BaPt2Cu3 (P6/mmm)

This crystal was built from BaNi2Cu3 (P6/mmm) by replacing Ni by Pt.

r2SCAN: meta-GGA DFT, gave the structure
PBEsol: plane-wave DFT, relaxed for itself

Computing times, on virtual CPUs of a shared Intel Xeon server
Method | k-points | One run
r2SCAN | 9×9×10 | 74 s on 1 CPU
PBEsol | 9×9×10 | 58 s on 1 CPU
r2SCAN+SOC | 9×9×10 | 1.8 min on 2 CPUs
HSE06 | 7×7×8 | 68 s on 6 CPUs
One run is the wall time to compute the 6-atom cell from scratch, at fixed geometry with those k-points, plus any analysis of its bands, orbitals and charges, which differs between methods.

The plasma energy is the unscreened one, from the bands' slopes on the Fermi surface, which was sampled on a fine grid of its own, and not on the k-mesh. It is not the plasmon's energy, which is shifted by transitions between bands. Among metals that have been measured, Drude fits to optical data mostly come within 10% of such values for simple and noble metals. They are up to about 40% lower for transition metals and their compounds, and lower still for strongly correlated ones. The mean over directions is a root mean square. Spin-orbit coupling can matter with Pt: in tests on metals with 5d elements, it lowered the plasma energy by 5% typically and 17% at most. The resistivity is only the part that phonons cause in a perfect, ordered crystal, by the Boltzmann equation with harmonic phonons and no thermal expansion. In tests, half of 74 compounds measured 1.1 to 2 times r2SCAN's value, or 1.2 to 2.1 times PBEsol's, in part from their defects. A quarter measured more, carbides often several times as much, and a few about a third less than was computed. Spin-orbit coupling is left out, and can matter with Pt: in tests with Ta, W, Re, Ir and Pt, leaving it out put the resistivity 4 to 36% low. The mean over directions is the inverse of the mean conductivity, and is near a polycrystal's value.

The crystal is hexagonal, P6/mmm (No. 191), with a = 5.522 Å, c = 4.061 Å. Its sites are Pt 2c (1/3, 2/3, 0); Cu 3g (0, 1/2, 1/2); Ba 1a (0, 0, 0).

Property | r2SCAN | PBEsol
Formation energy (eV/atom) | −0.310 | −0.250
Volume per atom (Å³) | 17.87 | 17.34
Resistivity from phonons at 300 K (mean over directions), in μΩ cm | 15.3 | 16.0
Drude plasma energy (mean over directions), in eV | 4.64 | 4.58

It has no band gap in r2SCAN. It has none in HSE06 either.

At 0 K, r2SCAN finds no imaginary vibration in a supercell of 72 atoms.